Relaxed structures: Ag2Se

The crystal structure of Ag2Se was changed from P212121 to Cmcm or Pnma. The composition was held, and the atoms and the lattice relaxed within each structure's symmetry.

Ag2Se (Cmcm), unstable to distortion according to a learned potential, relaxed in r2SCAN (VASP):
{"group": "Cmcm", "cell": {"a": 3.98, "b": 13.646, "c": 4.252}, "sites": [["Ag", "4c", 0, 0.0751, 0.75], ["Ag", "4c", 0, 0.2581, 0.25], ["Se", "4c", 0, 0.3915, 0.75]]}

Ag2Se (Cmcm), unstable to distortion according to a learned potential, relaxed in PBEsol (VASP):
{"group": "Cmcm", "cell": {"a": 3.952, "b": 13.174, "c": 4.181}, "sites": [["Ag", "4c", 0, 0.0779, 0.75], ["Ag", "4c", 0, 0.2557, 0.25], ["Se", "4c", 0, 0.3961, 0.75]]}
